Orthorhombic Cs2Pb2Br3Cl3 from first principles

Cs2Pb2Br3Cl3 was modelled from CsPbI3 (Pm-3m) by replacing I by Br, then replacing 50% of the Br by Cl in an ordered pattern.

We optimised the atoms and lattice with plane-wave PBEsol in GPAW, keeping the symmetry. We then ran the hybrid HSE06@PBE (GPAW) on the result. For comparison we relaxed it with the machine-learned potential PET-OMAD-S+D3(BJ).

Computing times, on virtual CPUs of a shared server
Method | k-points | One run
PBEsol (GPAW) | 4×4×4 | 6.6 min on 2 CPUs
HSE06@PBE (GPAW) | 3×3×3 | 5.1 min on 4 CPUs
PET-OMAD-S+D3(BJ) | n/a | under 1 s on 1 CPU
One run is the wall time to compute the 10-atom cell from scratch, at fixed geometry with those k-points, plus any analysis of its bands, orbitals and charges, which differs between methods.

A machine-learned potential finds that this structure, once disturbed, distorts and gains at least 16 meV per atom. Spin-orbit coupling is left out of the properties listed below, though the crystal holds Pb. The formation energy's elemental references include the Br2 molecule.

data_Cs2Pb2Br3Cl3
_symmetry_space_group_name_H-M 'Fmmm'
_symmetry_Int_Tables_number 69
_cell_length_a 11.193
_cell_length_b 11.484
_cell_length_c 11.759
_cell_angle_alpha 90
_cell_angle_beta 90
_cell_angle_gamma 90
loop_
_atom_site_label
_atom_site_fract_x
_atom_site_fract_y
_atom_site_fract_z
Cl1 0.25 0.25 0
Br1 0 0.25 0.25
Cl2 0 0 0
Br2 0 0 0.5
Cs1 0.25 0 0.25
Pb1 0 0.2444 0

At 0 K, local-orbital PBE+D3(BJ) in the program CP2K finds it unstable, with imaginary vibration at the zone centre (down to 47i cm⁻¹).

Method | Band gap (eV) | Formation energy (eV/atom) | Volume per atom (Å³) | Bulk modulus (GPa)
PBEsol | 1.42 | −1.483 | 37.79 | n/a
HSE06@PBE | 2.10 | n/a | n/a | n/a
PET-OMAD-S+D3(BJ) | n/a | −1.544 | 36.51 | 24

In PBEsol the gap is direct in this ordered cell; the valence edge is mainly Pb s, Br p and Cl p; the conduction edge is mainly Pb p.

A sample of this composition has been made, with a cell that fits Pnma (Mastej et al., 2025).